Monoclinic Cu2CrNb2O8 from first principles

The starting structure is that of MnZn2Ta2O8 (C2/c), with Mn replaced by Cr, Ta replaced by Nb, and Zn replaced by Cu.

Method
VASP relaxed the atoms and the lattice in PBE+U, with PBE PAW potentials (O, Cr_pv, Cu, Nb_pv), a 520 eV cutoff, Gaussian smearing of 0.05 eV, U = 3.7 eV on Cr d and 4×4×4 k-points along the computed cell's own vectors. r2SCAN was run once at that geometry, with no U, from the same starting spins. Its potential for Cr has the 3p shell in the core. The spins are collinear and spin–orbit coupling is left out, so no moment has an orbital part. An atom's moment is the part within a sphere round it, so the atoms' moments needn't add up to the cell's. In a test, such moments on V to Ni lay typically 0.2 to 0.4 μB from measured ordered moments. In a test, a search of spin orders like the one below ended with antiparallel spins for three in four known antiferromagnets, and with parallel ones for seven in eight ferromagnets.

Computing times, on virtual CPUs of a shared server
Method | k-points | Work | Runs | Total CPU time
PBE+U (VASP) | 4×4×4 | 1 cell of 26 atoms, relaxed | 7 | 11 h
r2SCAN (VASP) | 4×4×4 | 1 cell of 26 atoms, fixed geometry | 1 | 3.4 h
A total includes any relaxation, mostly from another method's geometry, and further runs for band edges, spin states, other properties or references, whose cells and meshes can differ.

A machine-learned potential finds that the relaxed structure, once disturbed, distorts and gains about 12 meV per atom or more. In a metal, r2SCAN tends to overstate moments. The PBE+U formation energy is against the pure elements, each relaxed by the same method but with no U on Cr. It includes the fitted corrections of Wang et al. (2021) that the Materials Project uses: −0.687 eV for each O and −1.999 eV for each Cr. In a test on known compounds, such values lay typically 0.05 eV per atom from measured enthalpies, and over 0.18 in one case of ten. It doesn't show whether the crystal is stable against other compounds.

Structure
The crystal is monoclinic, C2/c (No. 15), with a = 19.473 Å, b = 5.815 Å, c = 5.253 Å, β = 90.9°. These and the sites are of the conventional cell, and the computed one has 26 atoms.

Element | Site | Position | Spin moment in PBE+U (μB) | Spin moment in r2SCAN (μB)
O | 8f | 0.4360, 0.3769, 0.0816 | −0.01 | 0.00
O | 8f | 0.0543, 0.3855, 0.4214 | −0.03 | −0.02
O | 8f | 0.1699, 0.1010, 0.5711 | 0.03 | 0.03
O | 8f | 0.1916, 0.3612, 0.1442 | 0.08 | 0.08
Cr | 4e | 0, 0.6435, 1/4 | 2.94 | 2.88
Cu | 8f | 0.2788, 0.1632, 0.2278 | 0.36 | 0.39
Nb | 8f | 0.1152, 0.1663, 0.2562 | 0.03 | 0.02

Results
Property | Method and value
Net spin moment of the 26-atom cell | PBE+U gives 8.00 μB, r2SCAN gives 7.99 μB
Formation energy | PBE+U gives −2.247 eV/atom
Volume | PBE+U gives 11.44 Å³ per atom

In PBE+U the state given has parallel spins, and no gap or one of under 0.1 eV. Its spins started with sizes of 4 μB on Cr, 1 μB on Cu and 0.6 μB on Nb. The crystal was first relaxed from a start with parallel spins, and two other patterns of signs were then tried at that geometry. The first state is the one given. The nearest other had antiparallel spins that cancel, and lay 9 meV per atom of Cr or Cu above it. So small a difference leaves the true order open. The relaxation kept the symmetry of the atoms and their starting spins. Any distortions of under 0.02 Å were then averaged out.